TiNbSiC (P-3m1)

TiNbSiC was modelled from TiNbGaC (P-3m1) by replacing Ga by Si.

We optimised the atoms and lattice with plane-wave r2SCAN, keeping the symmetry. For comparison we relaxed it with the hybrid HSE06 and PBEsol.

Computing times, on virtual CPUs of a shared AMD EPYC server
Method | k-points | One run
r2SCAN | 13×13×3 | 39 s on 1 CPU
PBEsol | 13×13×3 | 21 s on 1 CPU
r2SCAN+rVV10 | 13×13×3 | 23 s on 1 CPU
HSE06 | 11×11×3 | 30 s on 4 CPUs
One run is the wall time to compute the 8-atom cell from scratch, at fixed geometry with those k-points, plus any analysis of its bands, orbitals and charges, which differs between methods.

The formation energy's elemental references include diamond-cubic C. The resistivity is only the part that phonons cause in a perfect, ordered crystal, by the Boltzmann equation with harmonic phonons and no thermal expansion. In tests, half of 74 compounds measured 1.1 to 2 times r2SCAN's value, or 1.2 to 2.1 times PBEsol's, in part from their defects. A quarter measured more, carbides often several times as much, and a few about a third less than was computed. The mean over directions is the inverse of the mean conductivity, and is near a polycrystal's value. HSE06 tends to make a metal's bands too wide and its moments too large, so a GGA is often nearer to measurement.

Property | Method and value
Formation energy (eV/atom) | r2SCAN gives −0.752, HSE06 gives −0.793, PBEsol gives −0.762
Volume per atom (Å³) | r2SCAN gives 13.40, HSE06 gives 13.18, PBEsol gives 13.13
Resistivity from phonons at 300 K (mean over directions), in μΩ cm | r2SCAN gives 22.3, PBEsol gives 16.8
Bulk modulus (GPa) | PBEsol gives 194

It has no band gap in r2SCAN, and the states at the Fermi level are mainly Nb d and Ti d. It has none in HSE06 either.

At 0 K, r2SCAN finds no imaginary vibration in a supercell of 400 atoms.

The crystal is trigonal, P-3m1 (No. 164), with a = 3.114 Å, c = 12.770 Å. Its sites are C 1a (0, 0, 0), 1b (0, 0, 1/2); Ti 2d (1/3, 2/3, 0.0909); Si 2d (2/3, 1/3, 0.2454); Nb 2d (1/3, 2/3, 0.4029).